Relaxed structures: Mn2PAsS6

Sheets with different numbers of (001) layers were taken from layered Mn2PAsS6, stacked as in the bulk. Indices refer to the conventional cell of the ordered crystal (Cm). Each sheet stands free in vacuum, and its atoms and in-plane lattice relaxed.

A sheet of Mn2PAsS6 (Cm), 1 layer, spin-polarized, relaxed in rev-vdW-DF2 (VASP):
10
Lattice="5.9445 -0.0217 0 -2.9535 5.159 0 0 0 16.1706" pbc="T T F"
As 0 0 6.452
S 3.532 -0.013 6.843
S 1.214 2.085 6.843
S -1.755 3.065 6.843
Mn 2.979 1.705 8.197
Mn 0.012 3.432 8.197
P 0 0 8.866
S 1.951 -0.007 9.579
S -0.969 1.693 9.579
S 2.01 3.452 9.579
